Orthorhombic NaAgCr2F8 from first principles

NaAgCr2F8 was modelled from LiCrF4 (P2/m; itself made from NiF2 by substitution) by replacing 50% of the Li by Na in an ordered pattern, then replacing Li by Ag.

Structure relaxed by PBEsol in a DFT program. Also run on that structure: the hybrid HSE06. Relaxed separately: the machine-learned potential PET-OMat-S.

Computing times, on virtual CPUs of a shared Intel Xeon (Granite Rapids) server
Method | k-points | One run
PBEsol | 7×7×7 | 3.7 min on 2 CPUs
r2SCAN+rVV10 | 7×7×7 | 2.8 min on 2 CPUs
HSE06 | 4×4×4 | 1.9 min on 6 CPUs
PET-OMat-S | n/a | under 1 s on 1 CPU
One run is the wall time to compute the 12-atom cell from scratch, at fixed geometry with those k-points, plus any analysis of its bands, orbitals and charges, which differs between methods.

Bulk NaAgCr2F8 was computed with parallel spins. At its relaxed geometry under PBEsol, the lower of two antiparallel starts ends within 15 meV per magnetic atom, so the true order is left open. A review of the runs doubts the band gap from PBEsol, r2SCAN+rVV10 and HSE06, as a threshold in the analysis may have set a very small gap to zero, or decided whether a gap counts as direct.

The crystal is orthorhombic (Immm). Its primitive cell in POSCAR format:
NaAgCr2F8
1.0
-3.5597 -3.7647 -3.0482
3.5597 -3.7647 3.0482
-3.5597 3.7647 3.0482
Na Ag F Cr
1 1 8 2
Direct
0.5 0.25 0.75
0.5 0.75 0.25
0.2623 0.0067 0.269
0.2623 0.4933 0.7556
0.1632 0.9132 0.75
0.1621 0.4121 0.25
0.7377 0.0067 0.7444
0.7377 0.4933 0.231
0.8368 0.5868 0.75
0.8379 0.0879 0.25
0 0.0003 0.0003
0 0.4997 0.4997

Cr has 6 F at 1.87 to 1.96 Å.

Property | Method and value
Band gap (eV) | PBEsol gives 1.15, HSE06 gives 3.63
Formation energy (eV/atom) | PBEsol gives −2.323
Spin moment per atom (μB) | PBEsol gives 0.50, HSE06 gives 0.50
Volume per atom (Å³) | PBEsol gives 13.62, PET-OMat-S gives 14.48
Bulk modulus (GPa) | PET-OMat-S gives 47

In PBEsol the valence edge is mainly Ag d, Cr d and F p; the conduction edge is mainly Cr d.

At 0 K, PET-OMat-S finds no imaginary vibration at the zone centre.